Computed properties of LaFe3Sn2 (P6/mmm)

This crystal was derived from LaRu3Sn2 (P63/m; itself made from LaRu3Si2 by substitution) by replacing Ru by Fe.

Method
Structure relaxed by PBE in the program GPAW. Relaxed separately: the machine-learned potential PET-OMat-S.

Computing times, on virtual CPUs of a shared server
Method | k-points | One run
PBE (GPAW) | 7×7×8 | 87 s on 8 CPUs
PET-OMat-S | n/a | under 1 s on 1 CPU
One run is the wall time to compute the 6-atom cell from scratch, at fixed geometry with those k-points, plus any analysis of its bands, orbitals and charges, which differs between methods.

The density of states is a broadened average over interpolated bands, and can be 20% or more from the value at the Fermi level itself. The spins were started parallel, and another order may lie lower.

Structure
The crystal is hexagonal (P6/mmm). Its primitive cell in POSCAR format:
LaFe3Sn2
1.0
5.6471 0 0
-2.8235 4.8905 0
0 0 4.237
Fe Sn La
3 2 1
Direct
0.5 0 0.5
0.5 0.5 0.5
0 0.5 0.5
0.3333 0.6667 0
0.6667 0.3333 0
0 0 0

Properties
Property | Method and value
Formation energy (eV/atom) | PBE gives −0.022, PET-OMat-S gives −0.037
Spin moment per atom (μB) | PBE gives 1.02
Volume per atom (Å³) | PBE gives 19.50, PET-OMat-S gives 19.21
Bulk modulus (GPa) | PET-OMat-S gives 76
Density of states at E_F (states/eV per atom) | PBE gives 0.96

It has no band gap in PBE, and the states at the Fermi level are mainly Fe d.

Stability
At 0 K, PET-OMat-S finds a vibration that is very soft or unstable.